Relaxed structures: TiTa2Co9

Hydrostatic pressure was applied to TiTa2Co9. The atoms and the lattice relaxed at each pressure.

TiTa2Co9 (P4/mmm), relaxed in LAK (VASP):
{"group": "P4/mmm", "cell": {"a": 3.638, "c": 10.895}, "sites": [["Co", "1d", 0.5, 0.5, 0.5], ["Co", "2f", 0, 0.5, 0], ["Co", "2h", 0.5, 0.5, 0.1677], ["Co", "4i", 0, 0.5, 0.3365], ["Ta", "2g", 0, 0, 0.1696], ["Ti", "1b", 0, 0, 0.5]]}

TiTa2Co9 (P4/mmm), at 2.5 GPa, relaxed in PBEsol (VASP):
{"group": "P4/mmm", "cell": {"a": 3.559, "c": 10.647}, "sites": [["Co", "1d", 0.5, 0.5, 0.5], ["Co", "2f", 0, 0.5, 0], ["Co", "2h", 0.5, 0.5, 0.1679], ["Co", "4i", 0, 0.5, 0.3374], ["Ta", "2g", 0, 0, 0.1697], ["Ti", "1b", 0, 0, 0.5]]}

TiTa2Co9 (P4/mmm), at 2.5 GPa, relaxed in LAK (VASP):
{"group": "P4/mmm", "cell": {"a": 3.626, "c": 10.857}, "sites": [["Co", "1d", 0.5, 0.5, 0.5], ["Co", "2f", 0, 0.5, 0], ["Co", "2h", 0.5, 0.5, 0.1678], ["Co", "4i", 0, 0.5, 0.3367], ["Ta", "2g", 0, 0, 0.1697], ["Ti", "1b", 0, 0, 0.5]]}

TiTa2Co9 (P4/mmm), at 5 GPa, relaxed in PBEsol (VASP):
{"group": "P4/mmm", "cell": {"a": 3.548, "c": 10.614}, "sites": [["Co", "1d", 0.5, 0.5, 0.5], ["Co", "2f", 0, 0.5, 0], ["Co", "2h", 0.5, 0.5, 0.1679], ["Co", "4i", 0, 0.5, 0.3375], ["Ta", "2g", 0, 0, 0.1697], ["Ti", "1b", 0, 0, 0.5]]}

TiTa2Co9 (P4/mmm), at 5 GPa, relaxed in LAK (VASP):
{"group": "P4/mmm", "cell": {"a": 3.614, "c": 10.819}, "sites": [["Co", "1d", 0.5, 0.5, 0.5], ["Co", "2f", 0, 0.5, 0], ["Co", "2h", 0.5, 0.5, 0.1679], ["Co", "4i", 0, 0.5, 0.3369], ["Ta", "2g", 0, 0, 0.1697], ["Ti", "1b", 0, 0, 0.5]]}

TiTa2Co9 (P4/mmm), at 7.5 GPa, relaxed in PBEsol (VASP):
{"group": "P4/mmm", "cell": {"a": 3.538, "c": 10.585}, "sites": [["Co", "1d", 0.5, 0.5, 0.5], ["Co", "2f", 0, 0.5, 0], ["Co", "2h", 0.5, 0.5, 0.168], ["Co", "4i", 0, 0.5, 0.3376], ["Ta", "2g", 0, 0, 0.1697], ["Ti", "1b", 0, 0, 0.5]]}

TiTa2Co9 (P4/mmm), at 7.5 GPa, relaxed in LAK (VASP):
{"group": "P4/mmm", "cell": {"a": 3.603, "c": 10.785}, "sites": [["Co", "1d", 0.5, 0.5, 0.5], ["Co", "2f", 0, 0.5, 0], ["Co", "2h", 0.5, 0.5, 0.1679], ["Co", "4i", 0, 0.5, 0.337], ["Ta", "2g", 0, 0, 0.1698], ["Ti", "1b", 0, 0, 0.5]]}

TiTa2Co9 (P4/mmm), at 10 GPa, relaxed in PBEsol (VASP):
{"group": "P4/mmm", "cell": {"a": 3.528, "c": 10.556}, "sites": [["Co", "1d", 0.5, 0.5, 0.5], ["Co", "2f", 0, 0.5, 0], ["Co", "2h", 0.5, 0.5, 0.168], ["Co", "4i", 0, 0.5, 0.3377], ["Ta", "2g", 0, 0, 0.1698], ["Ti", "1b", 0, 0, 0.5]]}

TiTa2Co9 (P4/mmm), at 10 GPa, relaxed in LAK (VASP):
{"group": "P4/mmm", "cell": {"a": 3.592, "c": 10.754}, "sites": [["Co", "1d", 0.5, 0.5, 0.5], ["Co", "2f", 0, 0.5, 0], ["Co", "2h", 0.5, 0.5, 0.168], ["Co", "4i", 0, 0.5, 0.3371], ["Ta", "2g", 0, 0, 0.1698], ["Ti", "1b", 0, 0, 0.5]]}
